Tetragonal HfGe2SiO8 from first principles

This crystal was modelled from HfZr2TiO8 (I-4; itself made from HfO2 by substitution) by replacing Ti by Si, then replacing Zr by Ge.

Structure relaxed by PBEsol in the program Quantum ESPRESSO. Relaxed separately: the machine-learned potential PET-OMat-S.

Computing times, on virtual CPUs of a shared server
Method | k-points | One run
PBEsol (Quantum ESPRESSO) | 9×9×9 | 2.4 min on 16 CPUs
PET-OMat-S | n/a | under 1 s on 1 CPU
One run is the wall time to compute the 12-atom cell from scratch, at fixed geometry with those k-points, plus any analysis of its bands, orbitals and charges, which differs between methods.

Property | Method and value
Band gap (eV) | PBEsol gives 1.89
Formation energy (eV/atom) | PBEsol gives −2.286
Volume per atom (Å³) | PBEsol gives 9.52, PET-OMat-S gives 9.87

In PBEsol the gap is direct; the valence edge is mainly O p; the conduction edge is mainly Ge s, O p and O s.

At 0 K, PET-OMat-S finds it unstable, with imaginary vibration at the zone centre (down to 64i cm⁻¹).

Tetragonal, I-4 (No. 82), with a = 4.678 Å, c = 10.447 Å
O 8g (0.263, 0.317, 0.1750), 8g (0.323, 0.226, 0.4158)
Si 2c (0, 1/2, 1/4)
Ge 2a (0, 0, 0), 2d (1/2, 0, 1/4)
Hf 2b (0, 0, 1/2)

Hf has 8 O at 2.04 to 2.30 Å; Si has 4 O at 1.69 Å.